Relaxed structures: ZrMoGe

Films of ZrMoGe with (100) faces were cut to different thicknesses. Each has the bulk's composition, and bare surfaces. The in-plane lattice was held at the bulk's, and all atoms relaxed.

ZrMoGe (Pnma), relaxed in r2SCAN+rVV10:
{"group": "Pnma", "cell": {"a": 7.022, "b": 3.557, "c": 8.326}, "sites": [["Ge", "4c", 0.2493, 0.75, 0.6386], ["Mo", "4c", 0.1275, 0.25, 0.44], ["Zr", "4c", 0.0485, 0.25, 0.8327]]}

The (100) surface of ZrMoGe (Pnma), 3.5 Å film, relaxed in r2SCAN:
6
Lattice="3.5681 0 0 0 8.3445 0 0 0 15.8198" pbc="T T F"
Zr 0.892 6.82 6.753
Ge 0.892 1.206 7.382
Mo 0.892 3.756 7.475
Mo 2.676 7.928 8.345
Ge 2.676 5.378 8.438
Zr 2.676 2.648 9.067

The (100) surface of ZrMoGe (Pnma), 3.5 Å film, relaxed in PBEsol:
6
Lattice="3.5323 0 0 0 8.2909 0 0 0 15.8198" pbc="T T F"
Zr 0.883 6.729 6.775
Ge 0.883 1.219 7.288
Mo 0.883 3.757 7.506
Mo 2.649 7.903 8.313
Ge 2.649 5.365 8.532
Zr 2.649 2.584 9.045

The (100) surface of ZrMoGe (Pnma), 7.0 Å film, relaxed in r2SCAN:
12
Lattice="3.5681 0 0 0 8.3445 0 0 0 19.316" pbc="T T F"
Zr 0.892 7.033 6.78
Mo 0.892 3.656 7.318
Ge 0.892 1.187 7.789
Ge 2.676 5.293 7.81
Mo 2.676 7.825 8.736
Zr 2.676 2.803 9.3
Zr 0.892 5.541 10.016
Mo 0.892 0.52 10.58
Ge 0.892 3.052 11.506
Ge 2.676 7.157 11.527
Mo 2.676 4.688 11.998
Zr 2.676 1.311 12.536

The (100) surface of ZrMoGe (Pnma), 7.0 Å film, relaxed in PBEsol:
12
Lattice="3.5323 0 0 0 8.2909 0 0 0 19.316" pbc="T T F"
Zr 0.883 6.963 6.793
Mo 0.883 3.638 7.315
Ge 0.883 1.177 7.773
Ge 2.649 5.262 7.859
Mo 2.649 7.769 8.754
Zr 2.649 2.776 9.291
Zr 0.883 5.515 10.025
Mo 0.883 0.522 10.562
Ge 0.883 3.029 11.457
Ge 2.649 7.114 11.543
Mo 2.649 4.653 12.001
Zr 2.649 1.328 12.523

The (100) surface of ZrMoGe (Pnma), 10.5 Å film, relaxed in r2SCAN:
18
Lattice="3.5681 0 0 0 8.3445 0 0 0 22.8122" pbc="T T F"
Zr 0.892 6.97 6.729
Mo 0.892 3.67 7.293
Ge 0.892 1.174 7.734
Ge 2.676 5.287 7.857
Mo 2.676 7.821 8.73
Zr 2.676 2.782 9.277
Zr 0.892 5.578 10.013
Mo 0.892 0.501 10.544
Ge 0.892 3.032 11.421
Ge 2.676 7.204 11.392
Mo 2.676 4.673 12.269
Zr 2.676 1.405 12.799
Zr 0.892 6.954 13.535
Mo 0.892 3.649 14.082
Ge 0.892 1.114 14.955
Ge 2.676 5.347 15.078
Mo 2.676 7.843 15.519
Zr 2.676 2.798 16.083

The (100) surface of ZrMoGe (Pnma), 10.5 Å film, relaxed in PBEsol:
18
Lattice="3.5323 0 0 0 8.2909 0 0 0 22.8122" pbc="T T F"
Zr 0.883 6.9 6.756
Mo 0.883 3.655 7.303
Ge 0.883 1.17 7.73
Ge 2.649 5.256 7.917
Mo 2.649 7.77 8.747
Zr 2.649 2.756 9.285
Zr 0.883 5.547 10.028
Mo 0.883 0.507 10.528
Ge 0.883 3.017 11.409
Ge 2.649 7.162 11.403
Mo 2.649 4.652 12.284
Zr 2.649 1.402 12.785
Zr 0.883 6.902 13.527
Mo 0.883 3.624 14.065
Ge 0.883 1.111 14.896
Ge 2.649 5.316 15.082
Mo 2.649 7.801 15.51
Zr 2.649 2.755 16.056

The (100) surface of ZrMoGe (Pnma), 14.0 Å film, relaxed in r2SCAN:
24
Lattice="3.5681 0 0 0 8.3445 0 0 0 26.3084" pbc="T T F"
Zr 0.892 6.999 6.717
Mo 0.892 3.688 7.294
Ge 0.892 1.191 7.729
Ge 2.676 5.309 7.832
Mo 2.676 7.836 8.721
Zr 2.676 2.794 9.267
Zr 0.892 5.597 9.978
Mo 0.892 0.512 10.533
Ge 0.892 3.026 11.414
Ge 2.676 7.214 11.394
Mo 2.676 4.678 12.246
Zr 2.676 1.398 12.798
Zr 0.892 6.947 13.51
Mo 0.892 3.666 14.062
Ge 0.892 1.131 14.914
Ge 2.676 5.319 14.894
Mo 2.676 7.833 15.775
Zr 2.676 2.748 16.33
Zr 0.892 5.551 17.042
Mo 0.892 0.509 17.587
Ge 0.892 3.036 18.477
Ge 2.676 7.154 18.58
Mo 2.676 4.657 19.014
Zr 2.676 1.346 19.591

The (100) surface of ZrMoGe (Pnma), 14.0 Å film, relaxed in PBEsol:
24
Lattice="3.5323 0 0 0 8.2909 0 0 0 26.3084" pbc="T T F"
Zr 0.883 6.921 6.753
Mo 0.883 3.664 7.315
Ge 0.883 1.18 7.734
Ge 2.649 5.272 7.903
Mo 2.649 7.78 8.748
Zr 2.649 2.763 9.287
Zr 0.883 5.558 10.011
Mo 0.883 0.512 10.529
Ge 0.883 3.001 11.417
Ge 2.649 7.169 11.411
Mo 2.649 4.654 12.256
Zr 2.649 1.389 12.804
Zr 0.883 6.902 13.504
Mo 0.883 3.637 14.052
Ge 0.883 1.122 14.897
Ge 2.649 5.289 14.891
Mo 2.649 7.779 15.78
Zr 2.649 2.733 16.297
Zr 0.883 5.528 17.022
Mo 0.883 0.51 17.56
Ge 0.883 3.019 18.406
Ge 2.649 7.111 18.574
Mo 2.649 4.627 18.994
Zr 2.649 1.37 19.556

The (100) surface of ZrMoGe (Pnma), 14.0 Å film, relaxed in r2SCAN+rVV10:
24
Lattice="3.5569 0 0 0 8.326 0 0 0 26.3084" pbc="T T F"
Zr 0.889 6.975 6.721
Mo 0.889 3.679 7.296
Ge 0.889 1.186 7.731
Ge 2.668 5.295 7.853
Mo 2.668 7.817 8.73
Zr 2.668 2.784 9.274
Zr 0.889 5.584 9.989
Mo 0.889 0.512 10.534
Ge 0.889 3.018 11.415
Ge 2.668 7.199 11.4
Mo 2.668 4.67 12.248
Zr 2.668 1.395 12.8
Zr 0.889 6.931 13.508
Mo 0.889 3.656 14.06
Ge 0.889 1.127 14.909
Ge 2.668 5.308 14.893
Mo 2.668 7.814 15.774
Zr 2.668 2.742 16.32
Zr 0.889 5.542 17.035
Mo 0.889 0.509 17.579
Ge 0.889 3.031 18.455
Ge 2.668 7.14 18.577
Mo 2.668 4.647 19.012
Zr 2.668 1.351 19.587
